Relaxed structures: Ge3N4

In Ge3N4, one Ge atom in 12 was replaced by Al, Sb or Hf. All runs used one cell of 28 atoms, in which the atoms and the lattice relaxed.

Al substituting for Ge in Ge3N4 (I-43d), 1 in 12, spin-polarized, relaxed in PBEsol (Quantum ESPRESSO):
{"group": "P-4", "cell": {"a": 6.81, "c": 6.836}, "sites": [["Al", "1c", 0.5, 0.5, 0], ["Ge", "1b", 0, 0, 0.5], ["Ge", "2g", 0, 0.5, 0.7513], ["Ge", "4h", 0.1246, 0.2529, 0.1263], ["Ge", "4h", 0.2493, 0.6222, 0.3733], ["N", "4h", 0.0271, 0.7245, 0.9017], ["N", "4h", 0.0281, 0.778, 0.3487], ["N", "4h", 0.2234, 0.4728, 0.5989], ["N", "4h", 0.2742, 0.4739, 0.1521]]}

Sb substituting for Ge in Ge3N4 (I-43d), 1 in 12, spin-polarized, relaxed in PBEsol (Quantum ESPRESSO):
{"group": "P-4", "cell": {"a": 6.87, "c": 6.939}, "sites": [["Ge", "1b", 0, 0, 0.5], ["Ge", "2g", 0, 0.5, 0.7567], ["Ge", "4h", 0.1108, 0.248, 0.1297], ["Ge", "4h", 0.2452, 0.625, 0.385], ["N", "4h", 0.0301, 0.7807, 0.3535], ["N", "4h", 0.0309, 0.7276, 0.9017], ["N", "4h", 0.226, 0.4734, 0.607], ["N", "4h", 0.2488, 0.4752, 0.1641], ["Sb", "1c", 0.5, 0.5, 0]]}

Hf substituting for Ge in Ge3N4 (I-43d), 1 in 12, relaxed in PBEsol (Quantum ESPRESSO):
{"group": "P-4", "cell": {"a": 6.872, "c": 6.876}, "sites": [["Ge", "1b", 0, 0, 0.5], ["Ge", "2g", 0, 0.5, 0.7561], ["Ge", "4h", 0.1137, 0.2494, 0.1295], ["Ge", "4h", 0.245, 0.624, 0.3829], ["Hf", "1c", 0.5, 0.5, 0], ["N", "4h", 0.0294, 0.7797, 0.3539], ["N", "4h", 0.0303, 0.7273, 0.9013], ["N", "4h", 0.2268, 0.4733, 0.6075], ["N", "4h", 0.2548, 0.4744, 0.1613]]}
